Nb3CN2 (Pmmn)

The starting structure is that of NbN (Fm-3m), with 1/3 of the N replaced by C in one ordered arrangement.

Method
We optimised the atoms and lattice with plane-wave PBE in Quantum ESPRESSO, keeping the symmetry. For comparison we relaxed it with the machine-learned potential PET-OMAD-S.

Computing times, on virtual CPUs of a shared server
Method | k-points | One run
PBE (Quantum ESPRESSO) | 10×7×3 | 1.8 min on 4 CPUs
SCAN (VASP) | 10×7×3 | not given
PET-OMAD-S | n/a | under 1 s on 1 CPU
One run is the wall time to compute the 12-atom cell from scratch, at fixed geometry with those k-points, plus any analysis of its bands, orbitals and charges, which differs between methods.

A machine-learned potential finds that this structure, once disturbed, distorts and gains at least 19 meV per atom. The density of states is a broadened average over interpolated bands, and can be 20% or more from the value at the Fermi level itself. The formation energy's elemental references include diamond-cubic C.

Properties
Method | Formation energy (eV/atom) | Volume per atom (Å³) | Density of states within 0.4 eV of E_F (states/eV per atom)
PBE | −0.879 | 10.97 | 0.46
PET-OMAD-S | −1.021 | 10.72 | n/a

It has no band gap in PBE, and the states at the Fermi level are mainly Nb d.

Stability
At 0 K, PET-OMAD-S finds it unstable, with imaginary vibration at the zone centre (down to 115i cm⁻¹).

Structure
{"space_group": "Pmmn (No. 59, origin choice 1)", "abc_angstrom": [3.139, 4.429, 9.473], "angles": [90, 90, 90], "sites": [["C", "2a", 0, 0, 0.5845], ["N", "2a", 0, 0, 0.2458], ["N", "2a", 0, 0, 0.9112], ["Nb", "2b", 0.5, 0, 0.0737], ["Nb", "2b", 0, 0.5, 0.255], ["Nb", "2b", 0.5, 0, 0.4217]]}